Relaxed structures: In4GaP4Sb

Films of In4GaP4Sb with (100) faces were cut to different thicknesses. Each has the bulk's composition, and bare surfaces. Indices refer to the conventional cell of the ordered crystal (Imm2). On the tetragonal axes of the simpler crystal in which Ga and In aren't told apart, (100) is of the type {100}. The in-plane lattice was held at the bulk's, and all atoms relaxed.

The (100) surface of In4GaP4Sb (Imm2), 4.2 Å film, relaxed in r2SCAN:
20
Lattice="29.7981 0 0 0 4.1997 0 0 0 15.0903" pbc="T T F"
Sb 4.443 0 5.206
P 28.194 0 5.906
P 21.797 0 6.488
In 3.199 2.1 6.492
In 27.074 2.1 6.711
P 16.373 0 6.809
P 10.019 0 7.173
Ga 23.931 0 7.297
In 0.362 0 7.421
In 6.148 0 7.411
In 15.261 2.1 7.669
In 21.047 2.1 7.679
Ga 9.032 2.1 7.793
P 24.918 2.1 7.917
P 1.474 2.1 8.281
In 12.174 0 8.38
In 18.098 0 8.598
P 6.898 2.1 8.602
P 13.295 2.1 9.185
Sb 19.342 2.1 9.884

The (100) surface of In4GaP4Sb (Imm2), 4.2 Å film, relaxed in PBEsol:
20
Lattice="29.6214 0 0 0 4.1825 0 0 0 15.0903" pbc="T T F"
Sb 4.401 0 5.236
P 28.031 0 5.896
P 21.672 0 6.467
In 3.177 2.091 6.542
In 26.917 2.091 6.723
P 16.262 0 6.766
P 9.969 0 7.134
Ga 23.798 0 7.308
In 0.357 0 7.431
In 6.118 0 7.421
In 15.168 2.091 7.659
In 20.928 2.091 7.67
Ga 8.987 2.091 7.782
P 24.78 2.091 7.956
P 1.451 2.091 8.324
In 12.106 0 8.367
In 17.988 0 8.548
P 6.861 2.091 8.623
P 13.22 2.091 9.194
Sb 19.212 2.091 9.855

The (100) surface of In4GaP4Sb (Imm2), 6.3 Å film, relaxed in r2SCAN:
30
Lattice="29.7981 0 0 0 4.1997 0 0 0 17.1806" pbc="T T F"
Sb 4.626 0 5.991
P 10.17 0 6.346
P 16.15 0 6.288
P 28.299 0 6.287
P 22.806 0 6.424
In 3.073 2.1 6.828
In 14.865 2.1 6.844
In 21.467 2.1 6.827
In 27.017 2.1 6.842
Ga 9.124 2.1 6.945
In 5.888 0 8.59
In 11.484 0 8.59
In 17.367 0 8.59
Ga 23.839 0 8.59
In 29.518 0 8.59
P 1.236 2.1 8.59
P 7.427 2.1 8.59
P 12.99 2.1 8.59
Sb 19.236 2.1 8.59
P 25.139 2.1 8.59
Ga 9.124 2.1 10.236
In 14.865 2.1 10.337
In 27.017 2.1 10.338
In 3.073 2.1 10.352
In 21.467 2.1 10.353
P 10.17 0 10.835
P 22.806 0 10.757
P 16.15 0 10.892
P 28.299 0 10.894
Sb 4.626 0 11.19

The (100) surface of In4GaP4Sb (Imm2), 6.3 Å film, relaxed in PBEsol:
30
Lattice="29.6214 0 0 0 4.1825 0 0 0 17.1806" pbc="T T F"
Sb 4.607 0 5.996
P 10.122 0 6.343
P 16.067 0 6.284
P 28.14 0 6.283
P 22.678 0 6.418
In 21.34 2.091 6.849
In 3.061 2.091 6.853
In 14.785 2.091 6.864
In 26.862 2.091 6.864
Ga 9.078 2.091 6.96
In 5.835 0 8.59
In 11.403 0 8.59
In 17.244 0 8.59
Ga 23.679 0 8.59
In 29.323 0 8.59
P 1.216 2.091 8.59
P 7.367 2.091 8.59
P 12.906 2.091 8.59
Sb 19.109 2.091 8.59
P 24.978 2.091 8.59
Ga 9.078 2.091 10.221
In 3.061 2.091 10.328
In 14.785 2.091 10.316
In 21.34 2.091 10.331
In 26.862 2.091 10.317
P 10.122 0 10.837
P 22.678 0 10.763
P 16.067 0 10.897
P 28.14 0 10.898
Sb 4.607 0 11.184

The (100) surface of In4GaP4Sb (Imm2), 8.4 Å film, relaxed in r2SCAN:
40
Lattice="29.7981 0 0 0 4.1997 0 0 0 19.2709" pbc="T T F"
P 15.997 0 5.805
P 23.051 0 6.214
Sb 4.546 0 6.379
P 9.922 0 6.419
P 28.481 0 6.552
In 14.836 2.1 6.595
In 21.713 2.1 6.592
In 27.199 2.1 7.128
Ga 9.014 2.1 7.219
In 3.123 2.1 7.451
In 17.516 0 7.859
Sb 19.332 2.1 8.035
In 11.583 0 8.367
Ga 23.932 0 8.406
P 13.066 2.1 8.391
P 25.183 2.1 8.641
In 5.998 0 8.817
In 29.614 0 8.844
P 7.499 2.1 9.001
P 1.279 2.1 9.163
P 16.178 0 10.108
P 22.398 0 10.27
In 14.715 2.1 10.427
In 20.897 2.1 10.453
P 10.284 0 10.63
P 27.965 0 10.88
Ga 9.033 2.1 10.865
In 26.482 2.1 10.904
Sb 4.432 0 11.236
In 2.617 2.1 11.412
In 18.022 0 11.82
In 12.299 0 12.143
Ga 23.913 0 12.052
In 6.814 0 12.679
In 29.735 0 12.676
P 13.582 2.1 12.719
Sb 19.445 2.1 12.892
P 24.821 2.1 12.852
P 8.152 2.1 13.056
P 1.098 2.1 13.466

The (100) surface of In4GaP4Sb (Imm2), 8.4 Å film, relaxed in PBEsol:
40
Lattice="29.6214 0 0 0 4.1825 0 0 0 19.2709" pbc="T T F"
P 15.897 0 5.788
P 22.925 0 6.206
Sb 4.522 0 6.402
P 9.861 0 6.421
P 28.333 0 6.565
In 14.748 2.091 6.609
In 21.589 2.091 6.611
Ga 8.962 2.091 7.242
In 27.055 2.091 7.163
In 3.119 2.091 7.5
In 17.401 0 7.842
Sb 19.209 2.091 8.033
In 11.505 0 8.373
Ga 23.787 0 8.402
P 12.98 2.091 8.394
P 25.029 2.091 8.645
In 5.954 0 8.837
In 29.438 0 8.862
P 7.443 2.091 9.02
P 1.269 2.091 9.192
P 16.08 0 10.079
P 22.254 0 10.251
In 14.627 2.091 10.409
In 20.764 2.091 10.434
P 10.218 0 10.625
P 27.791 0 10.877
Ga 8.977 2.091 10.869
In 26.316 2.091 10.898
Sb 4.398 0 11.238
In 2.59 2.091 11.429
In 17.929 0 11.771
Ga 23.772 0 12.029
In 12.245 0 12.108
In 6.778 0 12.66
In 29.559 0 12.662
P 13.522 2.091 12.706
P 24.672 2.091 12.85
Sb 19.333 2.091 12.869
P 8.114 2.091 13.065
P 1.086 2.091 13.483
